Relaxed structures: Al3P2As

A uniaxial stress strained Al3P2As along [1-100]. Positive strain is tensile. The atoms and the rest of the lattice relaxed, so that the only stress is the imposed one.

Al3P2As (P3m1), relaxed in PBE:
{"group": "P3m1", "cell": {"a": 3.938, "c": 19.411}, "sites": [["Al", "1a", 0, 0, 0.1668], ["Al", "1a", 0, 0, 0.4934], ["Al", "1a", 0, 0, 0.8401], ["Al", "1c", "2/3", "1/3", 0.0033], ["Al", "1c", "2/3", "1/3", 0.3302], ["Al", "1c", "2/3", "1/3", 0.6667], ["As", "1a", 0, 0, 0.6213], ["As", "1c", "2/3", "1/3", 0.7944], ["P", "1a", 0, 0, 0.2901], ["P", "1a", 0, 0, 0.9634], ["P", "1c", "2/3", "1/3", 0.1267], ["P", "1c", "2/3", "1/3", 0.4536]]}

Al3P2As (P3m1), -1.5% uniaxial strain along [1-100], relaxed in PBE:
{"group": "Cm", "cell": {"a": 6.718, "b": 3.958, "c": 19.455, "beta": 90.0}, "sites": [["Al", "2a", 0.1671, 0.5, 0.3304], ["Al", "2a", 0.1671, 0.5, 0.0035], ["Al", "2a", 0.1672, 0.5, 0.6669], ["Al", "2a", 0.4995, 0.5, 0.4936], ["Al", "2a", 0.4995, 0.5, 0.1669], ["Al", "2a", 0.4996, 0.5, 0.8403], ["As", "2a", 0.0031, 0, 0.6211], ["As", "2a", 0.1637, 0.5, 0.7942], ["P", "2a", 0.0027, 0, 0.29], ["P", "2a", 0.0027, 0, 0.9632], ["P", "2a", 0.1639, 0.5, 0.4535], ["P", "2a", 0.1639, 0.5, 0.1266]]}

Al3P2As (P3m1), -0.75% uniaxial strain along [1-100], relaxed in PBE:
{"group": "Cm", "cell": {"a": 6.769, "b": 3.948, "c": 19.434, "beta": 90.0}, "sites": [["Al", "2a", 0.1669, 0.5, 0.3303], ["Al", "2a", 0.1669, 0.5, 0.0034], ["Al", "2a", 0.1669, 0.5, 0.6668], ["Al", "2a", 0.4997, 0.5, 0.4935], ["Al", "2a", 0.4998, 0.5, 0.1668], ["Al", "2a", 0.4998, 0.5, 0.8402], ["As", "2a", 0.0015, 0, 0.6212], ["As", "2a", 0.1652, 0.5, 0.7943], ["P", "2a", 0.0013, 0, 0.2901], ["P", "2a", 0.0013, 0, 0.9633], ["P", "2a", 0.1653, 0.5, 0.4535], ["P", "2a", 0.1653, 0.5, 0.1266]]}

Al3P2As (P3m1), +0.75% uniaxial strain along [1-100], relaxed in PBE:
{"group": "Cm", "cell": {"a": 6.871, "b": 3.928, "c": 19.388, "beta": 90.0}, "sites": [["Al", "2a", 0.3336, 0, 0.3301], ["Al", "2a", 0.3336, 0, 0.0033], ["Al", "2a", 0.3336, 0, 0.6666], ["Al", "2a", 0.4997, 0.5, 0.4933], ["Al", "2a", 0.4998, 0.5, 0.1667], ["Al", "2a", 0.4998, 0.5, 0.84], ["As", "2a", 0.0014, 0, 0.6214], ["As", "2a", 0.332, 0, 0.7945], ["P", "2a", 0.0012, 0, 0.2902], ["P", "2a", 0.0012, 0, 0.9634], ["P", "2a", 0.3321, 0, 0.4537], ["P", "2a", 0.3321, 0, 0.1268]]}

Al3P2As (P3m1), +1.5% uniaxial strain along [1-100], relaxed in PBE:
{"group": "Cm", "cell": {"a": 6.922, "b": 3.919, "c": 19.364, "beta": 90.0}, "sites": [["Al", "2a", 0.3338, 0, 0.33], ["Al", "2a", 0.3338, 0, 0.6665], ["Al", "2a", 0.3338, 0, 0.0032], ["Al", "2a", 0.4995, 0.5, 0.4932], ["Al", "2a", 0.4995, 0.5, 0.1666], ["Al", "2a", 0.4996, 0.5, 0.8399], ["As", "2a", 0.0028, 0, 0.6215], ["As", "2a", 0.3307, 0, 0.7946], ["P", "2a", 0.0024, 0, 0.2903], ["P", "2a", 0.0024, 0, 0.9635], ["P", "2a", 0.3309, 0, 0.4538], ["P", "2a", 0.3309, 0, 0.1269]]}

Al3P2As (P3m1), +1.5% uniaxial strain along [1-100], other dimensions held, relaxed in PBE:
{"group": "Cm", "cell": {"a": 6.922, "b": 3.938, "c": 19.411, "beta": 90.0}, "sites": [["Al", "2a", 0.3337, 0, 0.3335], ["Al", "2a", 0.3337, 0, 0.67], ["Al", "2a", 0.3337, 0, 0.9968], ["Al", "2a", 0.4996, 0.5, 0.5068], ["Al", "2a", 0.4996, 0.5, 0.8334], ["Al", "2a", 0.4997, 0.5, 0.1601], ["As", "2a", 0.0021, 0, 0.3785], ["As", "2a", 0.3313, 0, 0.2053], ["P", "2a", 0.0018, 0, 0.0365], ["P", "2a", 0.0018, 0, 0.7097], ["P", "2a", 0.3315, 0, 0.5462], ["P", "2a", 0.3315, 0, 0.8731]]}
